Relaxed structures: WMoS2Se2

In WMoS2Se2, every W atom was replaced by Nb, Ta or Re. Each began in the structure of WMoS2Se2, and the atoms and the lattice relaxed within its symmetry.

TaMoS2Se2 (P3m1), relaxed in PBE+D3(BJ):
{"group": "P3m1", "cell": {"a": 3.29, "c": 12.353}, "sites": [["Mo", "1a", 0, 0, 0.2601], ["S", "1a", 0, 0, 0.6143], ["S", "1b", "1/3", "2/3", 0.3816], ["Se", "1a", 0, 0, 0.8809], ["Se", "1b", "1/3", "2/3", 0.1238], ["Ta", "1b", "1/3", "2/3", 0.7393]]}
